Monoclinic TeSe5 from first principles

This crystal was derived from Te (P3221) by replacing 83.3% of the Te by Se in an ordered pattern.

We optimised the atoms and lattice with plane-wave PBE+D3(BJ) in VASP, keeping the symmetry. For comparison we relaxed it with the machine-learned potential SevenNet-0+D3(BJ).

Computing times, on virtual CPUs of a shared server
Method | k-points | One run
PBE+D3(BJ) (VASP) | 6×6×6 | 1.9 min on 1 CPU
SevenNet-0+D3(BJ) | n/a | under 1 s on 1 CPU
One run is the wall time to compute the 6-atom cell from scratch, at fixed geometry with those k-points, plus any analysis of its bands, orbitals and charges, which differs between methods.

Spin-orbit coupling is left out of the properties listed below, though the crystal holds Te. In PBE+D3(BJ), the conduction edge lies off the points of symmetry and was only roughly located, which at times puts the electron mass 10% or more off. In PBE+D3(BJ), the valence edge lies off the points of symmetry and was only roughly located, which at times puts the hole mass 10% or more off. A review of the runs doubts the formation energy from SevenNet-0+D3(BJ), as the reference from which the result counts may be unsound.

data_TeSe5
_symmetry_space_group_name_H-M 'C2'
_symmetry_Int_Tables_number 5
_cell_length_a 12.674
_cell_length_b 4.086
_cell_length_c 7.146
_cell_angle_alpha 90
_cell_angle_beta 123.74
_cell_angle_gamma 90
loop_
_atom_site_label
_atom_site_fract_x
_atom_site_fract_y
_atom_site_fract_z
Se1 0.163 0.1282 0.2889
Se2 0.3278 0.1328 0.2037
Se3 0 0.7675 0
Te1 0 0.2105 0.5

Te has 6 Se at 2.66 to 3.18 Å.

At 0 K, PBE+D3(BJ) finds no imaginary vibration at the zone centre. Its PBE+D3(BJ) energy of mixing from Te and Se in the P3221 structure is −4 meV/atom.

Property | PBE+D3(BJ) | SevenNet-0+D3(BJ)
Band gap (eV) | 0.32 | n/a
Formation energy (eV/atom) | −0.005 | 0.001
Volume per atom (Å³) | 25.64 | 26.43
Bulk modulus (GPa) | 30 | 22
Harmonic-mean electron mass (m_e) | 0.079 | n/a
Harmonic-mean hole mass (m_e) | 0.19 | n/a
Shear modulus (GPa) | 19 | 5
Debye temperature from elasticity (K) | 206 | 105

In PBE+D3(BJ) the gap is nearly direct in this ordered cell; the valence edge is mainly Se p and Te p; the conduction edge is mainly Se p.